Relaxed structures: TiWRh3Co3

One point defect at a time was put into TiWRh3Co3: Co vacancy (next to 4 Co, 4 Rh and 4 W); W-on-Rh antisite (next to 4 Co, 4 Rh and 4 Ti). The perfect cell has 32 atoms. Its lattice was held, and the atoms relaxed.

A neutral Co vacancy (next to 4 Co, 4 Rh and 4 W) in TiWRh3Co3 (P-4m2), 32-atom cell, relaxed in r2SCAN:
{"group": "I-4m2", "cell": {"a": 7.361, "c": 14.952}, "sites": [["Co", "2b", 0, 0, 0.5], ["Co", "4f", 0, 0.5, 0.5002], ["Co", "8i", 0, 0.2507, 0.3821], ["Co", "8i", 0, 0.2513, 0.8812], ["Rh", "2c", 0, 0.5, 0.25], ["Rh", "2d", 0, 0.5, 0.75], ["Rh", "4e", 0, 0, 0.2489], ["Rh", "8i", 0, 0.2451, 0.1188], ["Rh", "8i", 0, 0.2489, 0.6206], ["Ti", "8h", 0.2496, 0.2504, 0.75], ["W", "8g", 0.2475, 0.2475, 0]]}

A neutral Co vacancy (next to 4 Co, 4 Rh and 4 W) in TiWRh3Co3 (P-4m2), 32-atom cell, relaxed in PBEsol:
{"group": "I-4m2", "cell": {"a": 7.331, "c": 14.886}, "sites": [["Co", "2b", 0, 0, 0.5], ["Co", "4f", 0, 0.5, 0.5001], ["Co", "8i", 0, 0.2506, 0.3819], ["Co", "8i", 0, 0.2513, 0.8806], ["Rh", "2c", 0, 0.5, 0.25], ["Rh", "2d", 0, 0.5, 0.75], ["Rh", "4e", 0, 0, 0.2491], ["Rh", "8i", 0, 0.2451, 0.1195], ["Rh", "8i", 0, 0.2488, 0.6208], ["Ti", "8h", 0.2496, 0.2504, 0.75], ["W", "8g", 0.2472, 0.2472, 0]]}

A neutral W-on-Rh antisite (next to 4 Co, 4 Rh and 4 Ti) in TiWRh3Co3 (P-4m2), 32-atom cell, relaxed in r2SCAN:
{"group": "I-4m2", "cell": {"a": 7.361, "c": 14.952}, "sites": [["Co", "2a", 0, 0, 0], ["Co", "2b", 0, 0, 0.5], ["Co", "4f", 0, 0.5, 0.0014], ["Co", "8i", 0, 0.2486, 0.3811], ["Co", "8i", 0, 0.2494, 0.8828], ["Rh", "2d", 0, 0.5, 0.75], ["Rh", "4e", 0, 0, 0.2504], ["Rh", "8i", 0, 0.2491, 0.1224], ["Rh", "8i", 0, 0.2504, 0.6197], ["Ti", "8h", 0.2435, 0.2565, 0.75], ["W", "2c", 0, 0.5, 0.25], ["W", "8g", 0.2496, 0.2496, 0]]}

A neutral W-on-Rh antisite (next to 4 Co, 4 Rh and 4 Ti) in TiWRh3Co3 (P-4m2), 32-atom cell, relaxed in PBEsol:
{"group": "I-4m2", "cell": {"a": 7.331, "c": 14.886}, "sites": [["Co", "2a", 0, 0, 0], ["Co", "2b", 0, 0, 0.5], ["Co", "4f", 0, 0.5, 0.0014], ["Co", "8i", 0, 0.2487, 0.3806], ["Co", "8i", 0, 0.2494, 0.8823], ["Rh", "2d", 0, 0.5, 0.75], ["Rh", "4e", 0, 0, 0.2504], ["Rh", "8i", 0, 0.249, 0.1227], ["Rh", "8i", 0, 0.2504, 0.6202], ["Ti", "8h", 0.2436, 0.2564, 0.75], ["W", "2c", 0, 0.5, 0.25], ["W", "8g", 0.2497, 0.2497, 0]]}
